Relaxed structures: TaRh3

In TaRh3, one Rh atom in 24 was replaced by Fe, Pd or Cd. All runs used one cell of 32 atoms, in which the atoms and the lattice relaxed.

TaRh3 (Pm-3m), relaxed in PBEsol:
{"group": "Pm-3m", "cell": {"a": 3.846}, "sites": [["Rh", "3c", 0, 0.5, 0.5], ["Ta", "1a", 0, 0, 0]]}

Fe substituting for Rh in TaRh3 (Pm-3m), 1 in 24, spin-polarized, relaxed in PBEsol:
{"group": "P4/mmm", "cell": {"a": 7.693, "c": 7.657}, "sites": [["Fe", "1a", 0, 0, 0], ["Rh", "1b", 0, 0, 0.5], ["Rh", "1c", 0.5, 0.5, 0], ["Rh", "1d", 0.5, 0.5, 0.5], ["Rh", "2e", 0, 0.5, 0.5], ["Rh", "2f", 0, 0.5, 0], ["Rh", "8s", 0, 0.2483, 0.2461], ["Rh", "8t", 0.2498, 0.5, 0.2504], ["Ta", "4j", 0.25, 0.25, 0], ["Ta", "4k", 0.2501, 0.2501, 0.5]]}

Pd substituting for Rh in TaRh3 (Pm-3m), 1 in 24, relaxed in PBEsol:
{"group": "P4/mmm", "cell": {"a": 7.707, "c": 7.677}, "sites": [["Pd", "1a", 0, 0, 0], ["Rh", "1b", 0, 0, 0.5], ["Rh", "1c", 0.5, 0.5, 0], ["Rh", "1d", 0.5, 0.5, 0.5], ["Rh", "2e", 0, 0.5, 0.5], ["Rh", "2f", 0, 0.5, 0], ["Rh", "8s", 0, 0.2503, 0.2506], ["Rh", "8t", 0.2502, 0.5, 0.25], ["Ta", "4j", 0.2525, 0.2525, 0], ["Ta", "4k", 0.2499, 0.2499, 0.5]]}

Cd substituting for Rh in TaRh3 (Pm-3m), 1 in 24, relaxed in PBEsol:
{"group": "P4/mmm", "cell": {"a": 7.751, "c": 7.656}, "sites": [["Cd", "1a", 0, 0, 0], ["Rh", "1b", 0, 0, 0.5], ["Rh", "1c", 0.5, 0.5, 0], ["Rh", "1d", 0.5, 0.5, 0.5], ["Rh", "2e", 0, 0.5, 0.5], ["Rh", "2f", 0, 0.5, 0], ["Rh", "8s", 0, 0.2524, 0.2517], ["Rh", "8t", 0.2503, 0.5, 0.2508], ["Ta", "4j", 0.2589, 0.2589, 0], ["Ta", "4k", 0.2491, 0.2491, 0.5]]}
